Monoclinic ZrTi2Sn2S10 from first principles

The starting structure is that of SnS2 (P-3m1), with 2/5 of the Sn replaced by Ti and 1/5 of the Sn replaced by Zr in one ordered arrangement.

Method
The geometry is from r2SCAN+D3(BJ) (our DFT code, 500 eV cutoff) under symmetry constraints. Single-point runs followed with the hybrid HSE06+D3(BJ) (our DFT code). Values from rVV10 (our DFT code) follow a separate relaxation.

Computing times, on virtual CPUs of a shared AMD EPYC server
Method | k-points | One run
r2SCAN+D3(BJ) (our DFT code) | 7×7×2 | 1.8 min on 1 CPU
r2SCAN+D3(BJ) (VASP) | 7×7×2 | not given
rVV10 (our DFT code) | 7×7×2 | 68 s on 1 CPU
r2SCAN+rVV10 (VASP) | 7×7×2 | not given
HSE06+D3(BJ) (our DFT code) | 5×5×2 | 1.7 min on 2 CPUs
One run is the wall time to compute the 15-atom cell from scratch, at fixed geometry with those k-points, plus any analysis of its bands, orbitals and charges, which differs between methods. Semilocal runs correct the energies, forces and stresses of HSE06+D3(BJ) (our DFT code) for a coarse k-mesh, and a single run's time leaves them out.

The formation energy's elemental references include the S8 molecule. The HSE06+D3(BJ) k-mesh is coarse, which can put its gap about 0.05 eV off.

Properties
Property | r2SCAN+D3(BJ) | HSE06+D3(BJ) | rVV10
Band gap (eV) | 0.62 | 1.13 | 0.15
Formation energy (eV/atom) | −1.195 | n/a | −1.063
Volume per atom (Å³) | 21.73 | n/a | 22.31
Bulk modulus (GPa) | n/a | n/a | 36

In r2SCAN+D3(BJ) the gap is indirect; the valence edge is mainly S p; the conduction edge is mainly Ti d, S p and Sn s.

Stability
At 0 K, rVV10 finds no imaginary vibration at the zone centre, though the machine-learned potential MACE-MPA-0+D3(BJ) finds a vibration that is very soft or unstable.

Structure
The crystal is monoclinic (C2/m). Its primitive cell in POSCAR format:
ZrTi2Sn2S10
1.0
0 -3.5656 0
-6.5888 1.7828 0.0725
0.3682 0 -13.8754
S Ti Zr Sn
10 2 1 2
Direct
0.9676 0.9352 0.8127
0.2334 0.4668 0.7671
0.5709 0.1418 0.6067
0.8229 0.6458 0.5823
0.1771 0.3542 0.4177
0.4291 0.8582 0.3933
0.7666 0.5332 0.2329
0.0324 0.0648 0.1873
0.3648 0.7295 0.0196
0.6352 0.2705 0.9804
0.1919 0.3838 0.5854
0.8081 0.6162 0.4146
0 0 0
0.6027 0.2054 0.7945
0.3973 0.7946 0.2055